Relaxed structures: GeSi3C

One point defect at a time was put into GeSi3C: C vacancy (next to 1 Ge and 3 Si); Ge vacancy (next to 3 C and 1 Si). The perfect cell has 40 atoms. Its lattice was held, and the atoms relaxed.

GeSi3C (Cm), relaxed in r2SCAN:
{"group": "Cm", "cell": {"a": 6.214, "b": 3.588, "c": 15.099, "beta": 97.87}, "sites": [["C", "2a", 0.2478, 0, 0.7434], ["C", "2a", 0.4538, 0, 0.3615], ["Ge", "2a", 0.1067, 0, 0.3201], ["Ge", "2a", 0.2927, 0, 0.878], ["Si", "2a", 0.0531, 0, 0.1594], ["Si", "2a", 0.1477, 0.5, 0.943], ["Si", "2a", 0.1996, 0.5, 0.0989], ["Si", "2a", 0.3501, 0.5, 0.5503], ["Si", "2a", 0.4022, 0.5, 0.7067], ["Si", "2a", 0.4962, 0, 0.4887]]}

GeSi3C (Cm), relaxed in PBEsol:
{"group": "Cm", "cell": {"a": 6.159, "b": 3.554, "c": 15.175, "beta": 97.83}, "sites": [["C", "2a", 0.2474, 0, 0.7422], ["C", "2a", 0.4537, 0, 0.3614], ["Ge", "2a", 0.1068, 0, 0.321], ["Ge", "2a", 0.292, 0, 0.8755], ["Si", "2a", 0.0536, 0, 0.161], ["Si", "2a", 0.1482, 0.5, 0.9441], ["Si", "2a", 0.1994, 0.5, 0.0986], ["Si", "2a", 0.3506, 0.5, 0.5515], ["Si", "2a", 0.4023, 0.5, 0.7069], ["Si", "2a", 0.4959, 0, 0.4878]]}

GeSi3C (Cm), relaxed in r2SCAN+SOC:
{"group": "Cm", "cell": {"a": 6.213, "b": 3.587, "c": 15.1, "beta": 97.87}, "sites": [["C", "2a", 0.0461, 0.5, 0.6385], ["C", "2a", 0.2522, 0.5, 0.2566], ["Ge", "2a", 0.2074, 0.5, 0.1221], ["Ge", "2a", 0.3932, 0.5, 0.6798], ["Si", "2a", 0.0038, 0.5, 0.5113], ["Si", "2a", 0.0978, 0, 0.2933], ["Si", "2a", 0.1499, 0, 0.4497], ["Si", "2a", 0.3003, 0, 0.9011], ["Si", "2a", 0.3524, 0, 0.057], ["Si", "2a", 0.4468, 0.5, 0.8406]]}

A neutral C vacancy (next to 1 Ge and 3 Si) in GeSi3C (Cm), 40-atom cell, relaxed in r2SCAN:
39
Lattice="-7.1758 -0.0002 -0.0006 3.5877 -6.2146 0.0006 -3.5868 -2.0724 14.9568" pbc="T T T"
Si -0.117 -4.076 0.787
Si -3.683 -3.971 0.768
Si -1.99 -1.04 0.768
Si -4.272 -1.677 1.044
Ge -1.921 -5.3 1.727
Ge 1.698 -5.123 1.721
Ge 0.041 -1.901 1.727
Ge -3.766 -1.969 3.477
C -1.829 -5.088 3.752
C 1.638 -5.089 3.758
C -0.097 -2.087 3.752
Si -1.733 -3.142 4.221
Si -3.673 -6.166 4.333
Si -0.097 -5.942 4.316
Si -5.666 -3.16 4.315
Si -1.826 -3.089 6.611
Si -3.612 -6.201 6.675
Si -0.038 -6.151 6.662
Si -5.456 -3.107 6.661
Si -5.421 -7.238 7.591
Si -1.801 -7.246 7.619
Si -3.619 -4.116 7.591
Si -7.233 -4.11 7.664
C -1.787 -7.255 9.525
C -5.389 -7.25 9.491
C -7.202 -4.128 9.541
C -3.592 -4.138 9.491
Ge -5.39 -5.174 10.139
Ge -1.806 -5.175 10.145
Ge -7.185 -2.064 10.145
Ge -3.542 -2.098 10.175
Si -5.4 -5.169 12.539
Si -1.753 -5.218 12.539
Si -7.122 -2.088 12.539
Si -3.348 -2.21 12.623
Si -7.152 -6.325 13.41
Si -3.592 -6.212 13.419
Si -5.274 -3.073 13.41
Si -8.73 -3.246 13.655

A neutral C vacancy (next to 1 Ge and 3 Si) in GeSi3C (Cm), 40-atom cell, relaxed in PBEsol:
39
Lattice="-7.1107 0.0014 0.0032 3.5566 -6.1573 -0.0032 -3.5616 -2.0476 15.0343" pbc="T T T"
Si -0.147 -4.019 0.803
Si -3.609 -3.844 0.793
Si -2.029 -1.108 0.793
Si -4.399 -1.564 1.097
Ge -1.91 -5.327 1.74
Ge 1.704 -5.088 1.729
Ge 0.105 -1.838 1.74
Ge -3.689 -1.974 3.486
C -1.805 -5.071 3.77
C 1.659 -5.062 3.766
C -0.065 -2.057 3.77
Si -1.676 -3.136 4.224
Si -3.613 -6.122 4.324
Si -0.072 -5.897 4.327
Si -5.594 -3.143 4.33
Si -1.792 -3.069 6.613
Si -3.575 -6.144 6.677
Si -0.028 -6.09 6.675
Si -5.404 -3.085 6.678
Si -5.366 -7.176 7.636
Si -3.576 -4.077 7.636
Si -1.783 -7.179 7.664
Si -7.164 -4.072 7.73
C -5.342 -7.18 9.536
C -3.561 -4.096 9.536
C -1.775 -7.183 9.569
C -7.137 -4.087 9.605
Ge -5.34 -5.125 10.18
Ge -1.797 -5.124 10.194
Ge -3.527 -2.067 10.211
Ge -7.126 -2.036 10.197
Si -5.367 -5.109 12.583
Si -1.755 -5.132 12.597
Si -7.098 -2.069 12.601
Si -3.344 -2.173 12.659
Si -7.108 -6.247 13.511
Si -3.573 -6.145 13.514
Si -5.252 -3.032 13.511
Si -8.707 -3.181 13.771

A neutral C vacancy (next to 1 Ge and 3 Si) in GeSi3C (Cm), 40-atom cell, relaxed in r2SCAN+SOC:
39
Lattice="-7.1745 -0.0002 -0.0009 3.5871 -6.2134 0.0009 -3.5855 -2.0723 14.9581" pbc="T T T"
Si -0.114 -4.077 0.788
Si -3.684 -3.969 0.768
Si -1.992 -1.038 0.768
Si -4.272 -1.676 1.043
Ge -1.92 -5.296 1.727
Ge 1.701 -5.124 1.723
Ge 0.039 -1.903 1.727
Ge -3.765 -1.969 3.478
C -1.829 -5.086 3.752
C 1.639 -5.088 3.759
C -0.097 -2.086 3.752
Si -1.733 -3.142 4.222
Si -3.673 -6.164 4.334
Si -0.097 -5.941 4.316
Si -5.665 -3.159 4.315
Si -1.825 -3.089 6.611
Si -3.612 -6.199 6.675
Si -0.038 -6.15 6.662
Si -5.455 -3.106 6.661
Si -5.42 -7.237 7.592
Si -1.801 -7.245 7.62
Si -3.618 -4.115 7.592
Si -7.231 -4.11 7.665
C -1.786 -7.254 9.526
C -5.387 -7.249 9.492
C -7.2 -4.128 9.542
C -3.591 -4.137 9.492
Ge -5.388 -5.174 10.14
Ge -1.805 -5.175 10.145
Ge -7.183 -2.063 10.144
Ge -3.541 -2.098 10.175
Si -5.396 -5.169 12.541
Si -1.751 -5.216 12.54
Si -7.12 -2.09 12.539
Si -3.348 -2.21 12.624
Si -7.15 -6.324 13.411
Si -3.589 -6.213 13.42
Si -5.273 -3.073 13.411
Si -8.729 -3.245 13.656

A neutral Ge vacancy (next to 3 C and 1 Si) in GeSi3C (Cm), 40-atom cell, relaxed in r2SCAN:
39
Lattice="-7.1758 -0.0002 -0.0006 3.5877 -6.2146 0.0006 -3.5868 -2.0724 14.9568" pbc="T T T"
Si -3.588 -4.156 0.808
Si 0 -4.143 0.83
Si -5.393 -1.029 0.806
Si -1.783 -1.03 0.808
Ge -1.793 -5.178 1.826
Ge 1.793 -5.178 1.827
Ge -3.588 -2.072 1.799
Ge 0 -2.073 1.826
C -5.388 -5.176 3.837
C -1.788 -5.176 3.837
C -7.175 -2.079 3.836
C -3.588 -2.072 3.831
Si -3.588 -6.215 4.354
Si 0 -6.215 4.4
Si -5.381 -3.107 4.4
Si -1.794 -3.108 4.4
Si -3.588 -6.215 6.666
Si 0 -6.205 6.769
Si -5.39 -3.113 6.769
Si -1.784 -3.113 6.769
Si -5.367 -7.243 7.736
Si -1.808 -7.243 7.737
Si -3.587 -4.16 7.736
Si -7.175 -4.144 7.721
C -5.072 -7.073 9.528
C -2.102 -7.073 9.53
C -3.587 -4.5 9.528
C -7.175 -4.144 9.599
Ge -5.342 -5.202 10.235
Ge -1.833 -5.202 10.236
Ge -7.175 -2.027 10.236
Si -3.59 -2.071 12.172
Si -5.41 -5.163 12.63
Si -1.762 -5.161 12.631
Si -7.176 -2.109 12.63
Si -7.174 -6.351 13.425
Si -9.09 -3.039 13.424
Si -5.263 -3.041 13.425
Si -3.585 -6.216 13.464

A neutral Ge vacancy (next to 3 C and 1 Si) in GeSi3C (Cm), 40-atom cell, relaxed in PBEsol:
39
Lattice="-7.1107 0.0014 0.0032 3.5566 -6.1573 -0.0032 -3.5616 -2.0476 15.0343" pbc="T T T"
Si -3.556 -4.129 0.791
Si 0 -4.104 0.817
Si -5.358 -1.011 0.791
Si -1.756 -1.012 0.791
Ge -3.557 -2.05 1.801
Ge -1.776 -5.128 1.862
Ge 1.775 -5.129 1.861
Ge -0.001 -2.054 1.862
C -3.557 -2.05 3.843
C -5.342 -5.124 3.874
C -1.77 -5.125 3.872
C -7.112 -2.059 3.875
Si -3.555 -6.155 4.388
Si -0.001 -6.156 4.415
Si -5.334 -3.076 4.418
Si -1.779 -3.077 4.416
Si -3.556 -6.155 6.715
Si -0.002 -6.148 6.789
Si -5.342 -3.079 6.792
Si -1.773 -3.08 6.79
Si -5.327 -7.176 7.812
Si -1.785 -7.177 7.813
Si -7.113 -4.101 7.779
Si -3.557 -4.11 7.812
C -5.064 -7.023 9.607
C -2.049 -7.025 9.607
C -3.557 -4.415 9.607
C -7.113 -4.101 9.659
Ge -5.304 -5.145 10.291
Ge -1.811 -5.146 10.29
Ge -7.114 -2.013 10.293
Si -3.564 -2.046 12.051
Si -5.389 -5.096 12.696
Si -1.73 -5.095 12.695
Si -7.117 -2.108 12.698
Si -7.116 -6.359 13.483
Si -3.559 -6.153 13.52
Si -9.076 -2.968 13.484
Si -5.159 -2.97 13.483

A neutral Ge vacancy (next to 3 C and 1 Si) in GeSi3C (Cm), 40-atom cell, relaxed in r2SCAN+SOC:
39
Lattice="-7.1745 -0.0002 -0.0009 3.5871 -6.2134 0.0009 -3.5855 -2.0723 14.9581" pbc="T T T"
Si -3.587 -4.156 0.807
Si 0 -4.142 0.831
Si -5.391 -1.03 0.807
Si -1.782 -1.029 0.807
Ge -1.792 -5.178 1.827
Ge 1.793 -5.177 1.827
Ge -3.587 -2.072 1.799
Ge 0 -2.072 1.827
C -5.387 -5.175 3.837
C -1.787 -5.175 3.838
C -7.174 -2.079 3.837
C -3.587 -2.072 3.831
Si -3.587 -6.214 4.355
Si 0 -6.214 4.401
Si -5.38 -3.107 4.4
Si -1.794 -3.107 4.401
Si -3.587 -6.214 6.668
Si 0.001 -6.204 6.77
Si -5.389 -3.112 6.769
Si -1.784 -3.112 6.77
Si -5.366 -7.242 7.738
Si -1.807 -7.241 7.738
Si -3.586 -4.159 7.738
Si -7.174 -4.143 7.722
C -5.073 -7.072 9.53
C -2.1 -7.072 9.53
C -3.586 -4.498 9.53
C -7.174 -4.143 9.599
Ge -5.34 -5.201 10.236
Ge -1.832 -5.201 10.237
Ge -7.174 -2.026 10.236
Si -3.585 -2.072 12.17
Si -5.41 -5.161 12.63
Si -1.762 -5.161 12.631
Si -7.173 -2.107 12.63
Si -7.173 -6.353 13.425
Si -9.086 -3.039 13.425
Si -5.26 -3.039 13.425
Si -3.586 -6.215 13.466
